Monoclinic Nb6Co11B5 from first principles

The starting structure is that of Mo6Fe11C5 (C2/m), with Fe replaced by Co, Mo replaced by Nb, and C replaced by B.

VASP relaxed the atoms and the lattice in PBE, with PBE PAW potentials (B, Co, Nb_pv), a 520 eV cutoff, Gaussian smearing of 0.1 eV and 4×4×5 k-points along the computed cell's own vectors. The spins are collinear and spin–orbit coupling is left out, so no moment has an orbital part. An atom's moment is the part within a sphere round it, so the atoms' moments needn't add up to the cell's. In a test, such moments on V to Ni lay typically 0.2 to 0.4 μB from measured ordered moments.

Computing times, on virtual CPUs of a shared Intel Xeon server
Method | k-points | Work | Runs | Total CPU time
PBE (VASP) | 4×4×5 | 1 cell of 22 atoms, relaxed | 4 | 10 h
A total includes any relaxation, mostly from another method's geometry, and further runs for band edges, spin states, other properties or references, whose cells and meshes can differ.

The PBE formation energy is against the pure elements, each relaxed by the same method, and has no fitted corrections. In a test on known compounds, such values lay typically 0.05 eV per atom from measured enthalpies, and over 0.18 in one case of ten. It doesn't show whether the crystal is stable against other compounds.

Property | Method and value
Net spin moment of the 22-atom cell | PBE gives 7.72 μB
Formation energy | PBE gives −0.225 eV/atom
Volume | PBE gives 11.58 Å³ per atom

In PBE the state given has parallel spins, and no gap or one of under 0.1 eV. Its spins started with sizes of 2.5 μB on Co. The crystal was first relaxed from a start with parallel spins, and two other patterns of signs were then tried at that geometry. Both ended with much the same moments as the first. An order that wasn't tried may lie lower. The relaxation kept the symmetry of the atoms and their starting spins. Any distortions of under 0.02 Å were then averaged out.

The crystal is monoclinic, C2/m (No. 12), with a = 11.254 Å, b = 7.897 Å, c = 6.677 Å, β = 120.8°. These and the sites are of the conventional cell, and the computed one has 22 atoms.

Element | Site | Position | Spin moment in PBE (μB)
B | 8j | 0.3027, 0.2689, 0.3261 | −0.02
B | 2a | 0, 0, 0 | 0.01
Co | 8j | 0.1374, 0.3388, 0.3659 | 0.60
Co | 4i | 0.7519, 0, 0.1982 | 0.20
Co | 4i | 0.1377, 0, 0.3471 | 1.27
Co | 4h | 0, 0.1520, 1/2 | 0.84
Co | 2b | 0, 1/2, 0 | 0.92
Nb | 8j | 0.3853, 0.2989, 0.0481 | −0.03
Nb | 4i | 0.3794, 0, 0.2889 | 0.08